Computed properties of LaYGaSi (F-43m)

This crystal was derived from LaYGaAl (F-43m) by replacing Al by Si.

Method
Our DFT code relaxed the cell in r2SCAN, with our DFT code's soft PAW datasets, plane waves to 500 eV, Gaussian smearing of 0.1 eV. A copy was also relaxed with the hybrid HSE06 (our DFT code).

Computing times, on virtual CPUs of a shared AMD EPYC server
Method | k-points | One run
r2SCAN (our DFT code) | 9×9×9 | 25 s on 1 CPU
r2SCAN+D3(BJ) (our DFT code) | 9×9×9 | 19 s on 1 CPU
OFR2 (VASP) | 9×9×9 | not given
HSE06 (our DFT code) | 7×7×7 | 44 s on 2 CPUs
HSE12 (our DFT code) | 7×7×7 | 60 s on 2 CPUs
One run is the wall time to compute the 4-atom cell from scratch, at fixed geometry with those k-points, plus any analysis of its bands, orbitals and charges, which differs between methods.

A machine-learned potential finds that this structure, once disturbed, distorts and gains at least 63 meV per atom. The plasma energy is the unscreened one, from the bands' slopes on the Fermi surface, which was sampled on a fine grid of its own, and not on the k-mesh. It is not the plasmon's energy, which is shifted by transitions between bands. Among metals that have been measured, Drude fits to optical data mostly come within 10% of such values for simple and noble metals. They are up to about 40% lower for transition metals and their compounds, and lower still for strongly correlated ones. The product ρλ of resistivity and mean free path follows from the Fermi surface alone, which was sampled on a fine grid of its own, and not on the k-mesh. It assumes one mean free path λ for all electrons, and gives neither ρ nor λ by itself. The smaller it is, the less resistivity a thin film's or wire's surfaces add. As a guide to real films it is rough: among metals that have been measured, fits to resistivity against thickness match it for some, and are larger for most, at times tenfold. HSE06 tends to make a metal's bands too wide and its moments too large, so a GGA is often nearer to measurement.

Properties
Property | Method and value
Formation energy (eV/atom) | r2SCAN gives −0.549, HSE06 gives −0.548
Volume per atom (Å³) | r2SCAN gives 24.26, HSE06 gives 24.16
Drude plasma energy (mean over directions), in eV | r2SCAN gives 4.41
Resistivity times mean free path, ρλ (mean over directions), in 10⁻¹⁶ Ω m² | r2SCAN gives 16.2

It has no band gap in r2SCAN. It has none in HSE06 or HSE12 either.

Stability
At 0 K, PBEsol in our DFT code finds almost no stiffness against one strain.

Structure
data_LaYGaSi
_symmetry_space_group_name_H-M 'F-43m'
_symmetry_Int_Tables_number 216
_cell_length_a 7.294
_cell_length_b 7.294
_cell_length_c 7.294
_cell_angle_alpha 90
_cell_angle_beta 90
_cell_angle_gamma 90
loop_
_atom_site_label
_atom_site_fract_x
_atom_site_fract_y
_atom_site_fract_z
Si1 0.25 0.25 0.75
Ga1 0.25 0.25 0.25
Y1 0 0 0.5
La1 0 0 0